Relaxed structures: PdSe2

Films of PdSe2 with (100) faces were cut to different thicknesses. Each has the bulk's composition, and bare surfaces. The in-plane lattice was held at the bulk's, and all atoms relaxed.

The (100) surface of PdSe2 (Pa-3), 6.2 Å film, relaxed in LDA (GPAW):
12
Lattice="6.0944 0 0 0 6.0934 0 0 0 17.5085" pbc="T T F"
Se 2.284 3.817 6.461
Se 5.331 5.323 6.461
Pd 0.028 3.084 7.218
Pd 3.075 6.056 7.218
Se 0.735 0.706 7.682
Se 3.782 2.341 7.682
Se 0.735 3.752 9.827
Se 3.782 5.388 9.827
Pd 0.028 0.038 10.29
Pd 3.075 3.009 10.29
Se 2.284 0.771 11.048
Se 5.331 2.276 11.048

The (100) surface of PdSe2 (Pa-3), 9.3 Å film, relaxed in LDA (GPAW):
18
Lattice="6.0944 0 0 0 6.0934 0 0 0 20.6005" pbc="T T F"
Se 2.171 3.796 6.472
Se 5.219 5.344 6.472
Pd 5.994 3.089 7.242
Pd 2.947 6.051 7.242
Se 0.592 0.687 7.743
Se 3.639 2.36 7.743
Se 0.7 3.754 9.646
Se 3.747 5.386 9.646
Pd 0 0 10.3
Pd 3.047 3.047 10.3
Se 2.347 0.707 10.955
Se 5.394 2.339 10.955
Se 2.455 3.734 12.858
Se 5.502 5.406 12.858
Pd 3.147 0.043 13.359
Pd 0.1 3.004 13.359
Se 0.876 0.749 14.129
Se 3.923 2.298 14.129

The (100) surface of PdSe2 (Pa-3), 12.4 Å film, relaxed in LDA (GPAW):
24
Lattice="6.0944 0 0 0 6.0934 0 0 0 23.6924" pbc="T T F"
Se 2.219 3.807 6.469
Se 5.266 5.333 6.469
Pd 6.047 3.095 7.253
Pd 3 6.046 7.253
Se 0.651 0.695 7.732
Se 3.699 2.351 7.732
Se 0.769 3.732 9.646
Se 3.816 5.408 9.646
Pd 0.087 0.01 10.266
Pd 3.135 3.037 10.266
Se 2.415 0.706 11.009
Se 5.462 2.341 11.009
Se 2.415 3.752 12.684
Se 5.462 5.388 12.684
Pd 0.087 3.057 13.427
Pd 3.135 6.083 13.427
Se 0.769 0.685 14.047
Se 3.816 2.361 14.047
Se 0.651 3.742 15.961
Se 3.699 5.398 15.961
Pd 6.047 0.048 16.439
Pd 3 2.999 16.439
Se 2.219 0.76 17.224
Se 5.266 2.287 17.224
